Relaxed structures: MoRh2Zn

In MoRh2Zn, every Rh atom was replaced by Ni, Ir or Pt. Each began in the structure of MoRh2Zn, and the atoms and the lattice relaxed within its symmetry.

MoRh2Zn (P4/mmm), relaxed in AM05 (VASP):
{"group": "P4/mmm", "cell": {"a": 2.788, "c": 7.044}, "sites": [["Mo", "1a", 0, 0, 0], ["Rh", "2h", 0.5, 0.5, 0.2557], ["Zn", "1b", 0, 0, 0.5]]}

MoRh2Zn (P4/mmm), relaxed in rMS-RPBEl (VASP):
{"group": "P4/mmm", "cell": {"a": 2.801, "c": 7.114}, "sites": [["Mo", "1a", 0, 0, 0], ["Rh", "2h", 0.5, 0.5, 0.2554], ["Zn", "1b", 0, 0, 0.5]]}

MoRh2Zn (P4/mmm), relaxed in HSE12+SOC (our DFT code):
{"group": "P4/mmm", "cell": {"a": 2.793, "c": 7.054}, "sites": [["Mo", "1a", 0, 0, 0], ["Rh", "2h", 0.5, 0.5, 0.2556], ["Zn", "1b", 0, 0, 0.5]]}

MoRh2Zn (P4/mmm), relaxed in vdW-DF-cx (SIESTA):
{"group": "P4/mmm", "cell": {"a": 2.798, "c": 7.096}, "sites": [["Mo", "1a", 0, 0, 0], ["Rh", "2h", 0.5, 0.5, 0.2557], ["Zn", "1b", 0, 0, 0.5]]}

MoNi2Zn (P4/mmm), relaxed in rMS-RPBEl (VASP):
{"group": "P4/mmm", "cell": {"a": 2.63, "c": 7.11}, "sites": [["Mo", "1a", 0, 0, 0], ["Ni", "2h", 0.5, 0.5, 0.2605], ["Zn", "1b", 0, 0, 0.5]]}

MoNi2Zn (P4/mmm), relaxed in HSE06 (our DFT code):
{"group": "P4/mmm", "cell": {"a": 2.622, "c": 7.115}, "sites": [["Mo", "1a", 0, 0, 0], ["Ni", "2h", 0.5, 0.5, 0.2606], ["Zn", "1b", 0, 0, 0.5]]}

MoNi2Zn (P4/mmm), relaxed in vdW-DF-cx (SIESTA):
{"group": "P4/mmm", "cell": {"a": 2.641, "c": 6.933}, "sites": [["Mo", "1a", 0, 0, 0], ["Ni", "2h", 0.5, 0.5, 0.2635], ["Zn", "1b", 0, 0, 0.5]]}

MoIr2Zn (P4/mmm), relaxed in PBEsol (our DFT code):
{"group": "P4/mmm", "cell": {"a": 2.795, "c": 7.188}, "sites": [["Ir", "2h", 0.5, 0.5, 0.2532], ["Mo", "1a", 0, 0, 0], ["Zn", "1b", 0, 0, 0.5]]}

MoIr2Zn (P4/mmm), relaxed in rMS-RPBEl (VASP):
{"group": "P4/mmm", "cell": {"a": 2.795, "c": 7.246}, "sites": [["Ir", "2h", 0.5, 0.5, 0.2524], ["Mo", "1a", 0, 0, 0], ["Zn", "1b", 0, 0, 0.5]]}

MoIr2Zn (P4/mmm), relaxed in HSE06 (our DFT code):
{"group": "P4/mmm", "cell": {"a": 2.812, "c": 7.141}, "sites": [["Ir", "2h", 0.5, 0.5, 0.2521], ["Mo", "1a", 0, 0, 0], ["Zn", "1b", 0, 0, 0.5]]}

MoIr2Zn (P4/mmm), relaxed in vdW-DF-cx (SIESTA):
{"group": "P4/mmm", "cell": {"a": 2.811, "c": 7.126}, "sites": [["Ir", "2h", 0.5, 0.5, 0.2547], ["Mo", "1a", 0, 0, 0], ["Zn", "1b", 0, 0, 0.5]]}

MoPt2Zn (P4/mmm), relaxed in PBEsol (our DFT code):
{"group": "P4/mmm", "cell": {"a": 2.753, "c": 7.634}, "sites": [["Mo", "1a", 0, 0, 0], ["Pt", "2h", 0.5, 0.5, 0.2538], ["Zn", "1b", 0, 0, 0.5]]}

MoPt2Zn (P4/mmm), relaxed in AM05 (VASP):
{"group": "P4/mmm", "cell": {"a": 2.747, "c": 7.629}, "sites": [["Mo", "1a", 0, 0, 0], ["Pt", "2h", 0.5, 0.5, 0.2533], ["Zn", "1b", 0, 0, 0.5]]}

MoPt2Zn (P4/mmm), relaxed in rMS-RPBEl (VASP):
{"group": "P4/mmm", "cell": {"a": 2.754, "c": 7.675}, "sites": [["Mo", "1a", 0, 0, 0], ["Pt", "2h", 0.5, 0.5, 0.253], ["Zn", "1b", 0, 0, 0.5]]}

MoPt2Zn (P4/mmm), relaxed in HSE12+SOC (our DFT code):
{"group": "P4/mmm", "cell": {"a": 2.748, "c": 7.706}, "sites": [["Mo", "1a", 0, 0, 0], ["Pt", "2h", 0.5, 0.5, 0.2529], ["Zn", "1b", 0, 0, 0.5]]}

MoPt2Zn (P4/mmm), relaxed in HSE06 (our DFT code):
{"group": "P4/mmm", "cell": {"a": 2.755, "c": 7.707}, "sites": [["Mo", "1a", 0, 0, 0], ["Pt", "2h", 0.5, 0.5, 0.2527], ["Zn", "1b", 0, 0, 0.5]]}

MoPt2Zn (P4/mmm), relaxed in vdW-DF-cx (SIESTA):
{"group": "P4/mmm", "cell": {"a": 2.768, "c": 7.595}, "sites": [["Mo", "1a", 0, 0, 0], ["Pt", "2h", 0.5, 0.5, 0.2554], ["Zn", "1b", 0, 0, 0.5]]}

MoPt2Zn (P4/mmm), held on the lattice of MoRh2Zn, relaxed in r2SCAN (our DFT code):
{"group": "P4/mmm", "cell": {"a": 2.81, "c": 7.056}, "sites": [["Mo", "1a", 0, 0, 0], ["Pt", "2h", 0.5, 0.5, 0.2636], ["Zn", "1b", 0, 0, 0.5]]}

MoPt2Zn (P4/mmm), held on the lattice of MoRh2Zn, relaxed in PBEsol (our DFT code):
{"group": "P4/mmm", "cell": {"a": 2.793, "c": 7.048}, "sites": [["Mo", "1a", 0, 0, 0], ["Pt", "2h", 0.5, 0.5, 0.2621], ["Zn", "1b", 0, 0, 0.5]]}

MoPt2Zn (P4/mmm), held on the lattice of MoRh2Zn, relaxed in rMS-RPBEl (VASP):
{"group": "P4/mmm", "cell": {"a": 2.801, "c": 7.115}, "sites": [["Mo", "1a", 0, 0, 0], ["Pt", "2h", 0.5, 0.5, 0.261], ["Zn", "1b", 0, 0, 0.5]]}

MoPt2Zn (P4/mmm), held on the lattice of MoRh2Zn, relaxed in HSE06 (our DFT code):
{"group": "P4/mmm", "cell": {"a": 2.797, "c": 7.07}, "sites": [["Mo", "1a", 0, 0, 0], ["Pt", "2h", 0.5, 0.5, 0.262], ["Zn", "1b", 0, 0, 0.5]]}

MoPt2Zn (P4/mmm), held on the lattice of MoRh2Zn, relaxed in vdW-DF-cx (SIESTA):
{"group": "P4/mmm", "cell": {"a": 2.798, "c": 7.094}, "sites": [["Mo", "1a", 0, 0, 0], ["Pt", "2h", 0.5, 0.5, 0.262], ["Zn", "1b", 0, 0, 0.5]]}
